Crystal record: CdMnSn (P4/nmm)

This crystal was built from CaMnSn (P4/nmm) by replacing Ca by Ba, then replacing Ba by Cd.

Our DFT code relaxed the cell in r2SCAN+rVV10, with our DFT code's soft PAW datasets, plane waves to 500 eV, Gaussian smearing of 0.1 eV. That geometry also served for PBEsol+SOC (VASP). A copy was also relaxed with rVV10 (our DFT code).

Computing times, on virtual CPUs of a shared AMD EPYC server
Method | k-points | One run
r2SCAN+rVV10 (our DFT code) | 6×6×2 | 45 s on 2 CPUs
rVV10 (our DFT code) | 6×6×2 | 56 s on 1 CPU
PBEsol+SOC (VASP) | 6×6×2 | not given
TASK (VASP) | 6×6×2 | not given
r2SCAN (our DFT code) | 6×6×2 | 36 s on 2 CPUs
HISS (our DFT code) | 4×4×1 | 67 s on 2 CPUs
HSE06 (VASP) | 4×4×1 | not given
PBEsol+DMFT (w2dynamics) | 8×8×6 | not given
One run is the wall time to compute the 12-atom cell from scratch, at fixed geometry with those k-points, plus any analysis of its bands, orbitals and charges, which differs between methods. DMFT's k-points and times are for primitive cells, which can have fewer atoms, and one run covers its bands and all the iterations of its loop.

r2SCAN+rVV10 tends to overstate a metal's moments. The formation energy's elemental references include antiferromagnetic fcc Mn. The density of states is a broadened average over interpolated bands, and can be 20% or more from the value at the Fermi level itself. Bulk CdMnSn was computed with one antiparallel order, which can lower its symmetry. At its relaxed geometry under rVV10, the parallel order ends about 40 meV per magnetic atom lower, so the moment, gap and stability given are not the ground state's. That test may not hold for r2SCAN+rVV10, which finds much larger moments.

The crystal is tetragonal (P4/nmm). Its 12-atom cell in extended XYZ format, in Å:
12
Lattice="4.3403 0 0 0 4.3403 0 0 0 13.4771" pbc="T T T"
Cd 2.17 0 2.079
Cd 0 2.17 4.659
Cd 2.17 0 8.818
Cd 0 2.17 11.398
Mn 0 0 0
Mn 2.17 2.17 0
Mn 0 0 6.739
Mn 2.17 2.17 6.739
Sn 2.17 0 4.947
Sn 0 2.17 1.792
Sn 2.17 0 11.685
Sn 0 2.17 8.53

Formation energy (eV/atom): r2SCAN+rVV10 gives −0.019, rVV10 gives 0.172
Volume per atom (Å³): r2SCAN+rVV10 gives 21.16, rVV10 gives 21.36
Bulk modulus (GPa): rVV10 gives 56
Density of states within 0.4 eV of E_F (states/eV per atom): r2SCAN+rVV10 gives 0.52, rVV10 gives 0.73, PBEsol+SOC gives 0.72

It has no band gap in r2SCAN+rVV10. Dynamical mean-field theory (PBEsol+DMFT in w2dynamics; U = 6 eV and J = 0.76 eV on Mn d) describes the paramagnet at 600 K. Such results depend on U and J. The paramagnet is a bad metal, in which d electrons of Mn scatter too strongly to form quasiparticles, so it has no mass enhancement. It has unscreened d moments of up to 4.3 μB.

At 0 K, r2SCAN+rVV10 finds no imaginary vibration at the zone centre.